Relaxed structures: NbC

Hydrostatic pressure was applied to NbC. The atoms and the lattice relaxed at each pressure.

NbC (Fm-3m), relaxed in BLYP (VASP):
{"group": "Fm-3m", "cell": {"a": 4.539}, "sites": [["C", "4b", 0, 0, 0.5], ["Nb", "4a", 0, 0, 0]]}

NbC (Fm-3m), relaxed in LAK (VASP):
{"group": "Fm-3m", "cell": {"a": 4.513}, "sites": [["C", "4b", 0, 0, 0.5], ["Nb", "4a", 0, 0, 0]]}

NbC (Fm-3m), at 1.5 GPa, relaxed in PBEsol (GPAW):
{"group": "Fm-3m", "cell": {"a": 4.436}, "sites": [["C", "4b", 0, 0, 0.5], ["Nb", "4a", 0, 0, 0]]}

NbC (Fm-3m), at 1.5 GPa, relaxed in BLYP (VASP):
{"group": "Fm-3m", "cell": {"a": 4.531}, "sites": [["C", "4b", 0, 0, 0.5], ["Nb", "4a", 0, 0, 0]]}

NbC (Fm-3m), at 3 GPa, relaxed in PBEsol (GPAW):
{"group": "Fm-3m", "cell": {"a": 4.43}, "sites": [["C", "4b", 0, 0, 0.5], ["Nb", "4a", 0, 0, 0]]}

NbC (Fm-3m), at 3 GPa, relaxed in BLYP (VASP):
{"group": "Fm-3m", "cell": {"a": 4.523}, "sites": [["C", "4b", 0, 0, 0.5], ["Nb", "4a", 0, 0, 0]]}

NbC (Fm-3m), at 4.5 GPa, relaxed in PBEsol (GPAW):
{"group": "Fm-3m", "cell": {"a": 4.423}, "sites": [["C", "4b", 0, 0, 0.5], ["Nb", "4a", 0, 0, 0]]}

NbC (Fm-3m), at 4.5 GPa, relaxed in BLYP (VASP):
{"group": "Fm-3m", "cell": {"a": 4.515}, "sites": [["C", "4b", 0, 0, 0.5], ["Nb", "4a", 0, 0, 0]]}

NbC (Fm-3m), at 4.5 GPa, relaxed in LAK (VASP):
{"group": "Fm-3m", "cell": {"a": 4.49}, "sites": [["C", "4b", 0, 0, 0.5], ["Nb", "4a", 0, 0, 0]]}

NbC (Fm-3m), at 4.5 GPa, relaxed in optB88-vdW (SIESTA):
{"group": "Fm-3m", "cell": {"a": 4.477}, "sites": [["C", "4b", 0, 0, 0.5], ["Nb", "4a", 0, 0, 0]]}
